Crystal record: Ti4ZnC2S (P-6m2)

This crystal was modelled from V4ZnC2S (P-6m2) by replacing V by Ti.

Method
Structure relaxed by r2SCAN in a DFT program. Relaxed separately: PBEsol.

Computing times, on virtual CPUs of a shared AMD EPYC server
Method | k-points | One run
r2SCAN | 15×15×4 | 51 s on 1 CPU
PBEsol | 15×15×4 | 46 s on 1 CPU
r2SCAN+SOC | 15×15×4 | 2.5 min on 1 CPU
HSE06 | 12×12×3 | 50 s on 6 CPUs
One run is the wall time to compute the 8-atom cell from scratch, at fixed geometry with those k-points, plus any analysis of its bands, orbitals and charges, which differs between methods.

The formation energy's elemental references include diamond-cubic C and the S8 molecule. The resistivity is only the part that phonons cause in a perfect, ordered crystal, by the Boltzmann equation with harmonic phonons and no thermal expansion. In tests, half of 74 compounds measured 1.1 to 2 times r2SCAN's value, or 1.2 to 2.1 times PBEsol's, in part from their defects. A quarter measured more, carbides often several times as much, and a few about a third less than was computed. The mean over directions is the inverse of the mean conductivity, and is near a polycrystal's value.

Properties
Method | Formation energy (eV/atom) | Volume per atom (Å³) | Resistivity from phonons at 300 K (mean over directions), in μΩ cm | Bulk modulus (GPa)
r2SCAN | −1.054 | 13.12 | n/a | n/a
PBEsol | −0.992 | 12.78 | 34.9 | 153

It has no band gap in r2SCAN, and the states at the Fermi level are mainly Ti d. It has none in HSE06 either.

Stability
At 0 K, PBEsol finds no imaginary vibration in a supercell of 400 atoms.

Structure
The crystal is hexagonal (P-6m2). Its primitive cell in JSON:
{"lattice_angstrom": [[3.1266, 0.0, 0.0], [-1.5633, 2.7077, 0.0], [0.0, 0.0, 12.4013]], "species": ["C", "C", "S", "Ti", "Ti", "Ti", "Ti", "Zn"], "fractional": [[0.6667, 0.3333, 0.2685], [0.6667, 0.3333, 0.7315], [0.3333, 0.6667, 0.5], [0.0, 0.0, 0.3622], [0.0, 0.0, 0.6378], [0.3333, 0.6667, 0.1794], [0.3333, 0.6667, 0.8206], [0.0, 0.0, 0.0]]}